Relaxed structures: AlBrI2

One point defect at a time was put into AlBrI2: Al vacancy; I vacancy (2-fold site); Al interstitial. The perfect cell has 36 atoms. Its lattice was held, and the atoms relaxed.

AlBrI2 (Cm), relaxed in r2SCAN+D3(BJ):
{"group": "Cm", "cell": {"a": 13.798, "b": 4.068, "c": 6.009, "beta": 114.88}, "sites": [["Al", "2a", 0.0009, 0, 0.0045], ["Br", "2a", 0.1555, 0, 0.9618], ["I", "2a", 0.0006, 0.5, 0.2913], ["I", "2a", 0.3318, 0.5, 0.6293]]}

A neutral Al vacancy in AlBrI2 (Cm), 36-atom cell, spin-polarized, relaxed in r2SCAN+D3(BJ):
35
Lattice="0 12.2048 0 -11.3048 0 -5.3783 -9.3911 6.1024 5.513" pbc="T T T"
Al -11.326 3.964 -5.182
Al -11.326 8.241 -5.182
I -12.024 6.102 -3.757
I -12.177 2.122 -3.708
I -12.177 10.082 -3.708
I -8.242 2.018 -2.078
I -8.242 10.186 -2.078
I -8.208 6.102 -2.045
I -15.243 12.205 -1.789
I -15.263 4.143 -1.668
I -15.263 8.062 -1.668
Br -4.614 2.035 -0.184
Br -11.427 4.015 -0.179
Br -11.427 8.19 -0.179
Br -4.614 10.17 -0.184
Br -4.595 6.102 -0.148
Br -11.488 12.205 -0.147
Al -6.861 2.015 -0.019
Al -6.84 6.102 0.02
Br -18.475 10.122 -0.045
Al -6.861 10.19 -0.019
Br -18.475 14.287 -0.045
Al -13.636 8.176 0.196
Al -13.713 12.205 0.154
Al -13.636 16.233 0.196
I -7.588 4.041 1.541
I -7.588 8.163 1.541
I -7.599 12.205 1.561
I -14.369 10.179 1.767
I -14.369 14.23 1.767
I -14.061 6.102 1.89
I -10.919 6.102 3.371
I -10.699 10.203 3.526
I -10.699 14.206 3.526
Br -8.645 6.102 4.412

A neutral Al vacancy in AlBrI2 (Cm), 36-atom cell, spin-polarized, relaxed in rVV10:
35
Lattice="0 12.2929 0 -11.1235 0 -5.3146 -9.2334 6.1465 5.4327" pbc="T T T"
Al -11.143 3.987 -5.114
Al -11.143 8.306 -5.114
I -11.869 6.146 -3.664
I -11.991 2.103 -3.636
I -11.991 10.19 -3.636
I -8.144 2.025 -2.118
I -8.118 6.146 -2.055
I -8.144 10.268 -2.118
I -15.032 12.293 -1.859
I -15.077 4.185 -1.699
I -15.077 8.108 -1.699
Br -4.471 2.058 -0.176
Br -11.173 4.034 -0.199
Br -11.173 8.258 -0.199
Br -4.471 10.235 -0.176
Br -11.241 12.293 -0.162
Br -4.45 6.146 -0.144
Br -18.105 10.22 -0.072
Br -18.105 14.366 -0.072
Al -6.752 2.028 -0.025
Al -6.726 6.146 0.034
Al -6.752 10.265 -0.025
Al -13.5 12.293 0.122
Al -13.414 8.248 0.172
Al -13.414 16.338 0.172
I -7.489 4.061 1.575
I -7.489 8.232 1.575
I -7.512 12.293 1.583
I -14.193 10.257 1.763
I -14.193 14.329 1.763
I -13.809 6.146 1.923
I -10.746 6.146 3.325
I -10.557 10.275 3.422
I -10.557 14.311 3.422
Br -8.408 6.146 4.409

A neutral I vacancy (2-fold site) in AlBrI2 (Cm), 36-atom cell, spin-polarized, relaxed in r2SCAN+D3(BJ):
35
Lattice="0 12.2048 0 -11.3048 0 -5.3783 -9.3911 6.1024 5.513" pbc="T T T"
Al -11.305 4.087 -5.33
Al -11.305 8.118 -5.33
I -12.053 2.032 -3.786
I -12.05 6.102 -3.757
I -12.053 10.173 -3.786
I -8.236 2.015 -1.998
I -8.292 6.102 -1.982
I -8.236 10.189 -1.998
I -15.284 4.185 -1.813
I -15.284 8.019 -1.813
I -15.167 12.205 -1.795
Al -13.52 9.085 -0.45
Al -13.52 15.324 -0.45
Br -18.559 6.102 -0.151
Br -4.646 2.045 -0.108
Br -11.565 4.19 -0.099
Br -4.677 6.102 -0.148
Br -11.565 8.015 -0.099
Br -4.646 10.16 -0.108
Br -18.456 10.175 -0.038
Br -11.554 12.205 -0.034
Al -0.098 12.205 -0.025
Br -18.456 14.234 -0.038
Al -6.921 6.102 0.071
Al -6.889 10.175 0.07
Al -6.889 14.234 0.07
Al -13.806 12.205 0.297
I -7.66 4.067 1.622
I -7.66 8.138 1.622
I -7.618 12.205 1.642
I -14.49 10.152 1.791
I -14.49 14.257 1.791
I -10.941 6.102 3.497
I -10.772 10.171 3.519
I -10.772 14.238 3.519

A neutral I vacancy (2-fold site) in AlBrI2 (Cm), 36-atom cell, spin-polarized, relaxed in rVV10:
35
Lattice="0 12.2929 0 -11.1235 0 -5.3146 -9.2334 6.1465 5.4327" pbc="T T T"
Al -11.124 4.116 -5.261
Al -11.124 8.177 -5.261
I -11.907 2.048 -3.691
I -11.889 6.146 -3.662
I -11.907 10.245 -3.691
I -8.151 2.021 -2.028
I -8.169 6.146 -2.022
I -8.151 10.272 -2.028
I -15.079 4.244 -1.835
I -15.079 8.049 -1.835
I -14.984 12.293 -1.807
Al -13.263 9.099 -0.46
Al -13.263 15.487 -0.46
Br -4.516 6.146 -0.159
Br -4.507 2.051 -0.129
Br -11.283 4.282 -0.085
Br -18.187 6.146 -0.146
Br -11.283 8.011 -0.085
Br -18.088 10.243 -0.06
Br -4.507 10.242 -0.129
Br -11.345 12.293 -0.058
Br -18.088 14.343 -0.06
Al -0.099 12.293 -0.021
Al -6.791 6.146 0.066
Al -6.78 10.254 0.062
Al -6.78 14.331 0.062
Al -13.625 12.293 0.324
I -7.559 4.098 1.642
I -7.559 8.195 1.642
I -7.529 12.293 1.668
I -14.289 10.194 1.805
I -14.289 14.392 1.805
I -10.785 6.146 3.381
I -10.629 10.244 3.415
I -10.629 14.342 3.415

A neutral Al interstitial in AlBrI2 (Cm), 36-atom cell, spin-polarized, relaxed in r2SCAN+D3(BJ):
37
Lattice="0 12.2048 0 -11.3048 0 -5.3783 -9.3911 6.1024 5.513" pbc="T T T"
Al -11.153 12.205 -5.176
I -12.148 6.102 -3.834
I -11.978 2.055 -3.721
I -11.978 10.15 -3.721
I -8.32 6.102 -2.495
I -8.162 2.047 -1.935
I -15.198 4.091 -1.907
I -15.198 8.114 -1.907
I -8.162 10.158 -1.935
I -15.187 12.205 -1.88
Br -11.53 3.817 -0.297
Br -5.166 6.102 -0.294
Br -11.53 8.388 -0.297
Br -4.547 1.982 -0.18
Br -4.547 10.223 -0.18
Al -7.473 6.102 -0.08
Br -18.515 10.171 -0.13
Br -11.543 12.205 -0.095
Br -18.515 14.238 -0.13
Al -0.049 4.072 0.012
Br -18.322 6.102 0.031
Al -0.049 8.133 0.012
Al -13.786 8.196 0.101
Al -6.787 10.183 0.136
Al -13.785 12.205 0.148
Al -6.787 14.226 0.136
Al -13.786 16.213 0.101
Al -9.989 6.102 0.714
I -7.557 12.205 1.647
I -14.229 6.102 1.691
I -14.498 10.156 1.71
I -14.498 14.254 1.71
I -7.48 3.852 1.805
I -7.48 8.353 1.805
I -10.896 10.165 3.534
I -10.896 14.244 3.534
I -10.664 6.102 3.641

A neutral Al interstitial in AlBrI2 (Cm), 36-atom cell, spin-polarized, relaxed in rVV10:
37
Lattice="0 12.2929 0 -11.1235 0 -5.3146 -9.2334 6.1465 5.4327" pbc="T T T"
Al -11.162 4.102 -5.284
Al -11.162 8.191 -5.284
Al -11.017 12.293 -5.147
I -11.969 6.146 -3.719
I -11.83 2.059 -3.639
I -11.83 10.234 -3.639
I -8.134 6.146 -2.446
I -8.114 2.053 -1.965
I -14.99 4.123 -1.965
I -14.99 8.17 -1.965
I -8.114 10.24 -1.965
I -14.986 12.293 -1.921
Br -11.32 3.777 -0.277
Br -4.759 6.146 -0.264
Br -11.32 8.516 -0.277
Br -4.442 1.985 -0.215
Br -4.442 10.308 -0.215
Br -18.001 6.146 -0.07
Br -18.13 10.244 -0.11
Br -11.305 12.293 -0.092
Br -18.13 14.342 -0.11
Al -7.086 6.146 -0.037
Al -13.599 8.262 0.094
Al -6.71 10.27 0.125
Al -13.58 12.293 0.145
Al -6.71 14.316 0.125
Al -13.599 16.324 0.094
Al -9.704 6.146 0.563
I -14.098 6.146 1.696
I -14.335 10.229 1.729
I -7.509 12.293 1.669
I -14.335 14.356 1.729
I -7.358 3.872 1.839
I -7.358 8.421 1.839
I -10.729 10.25 3.435
I -10.729 14.335 3.435
I -10.628 6.146 3.559
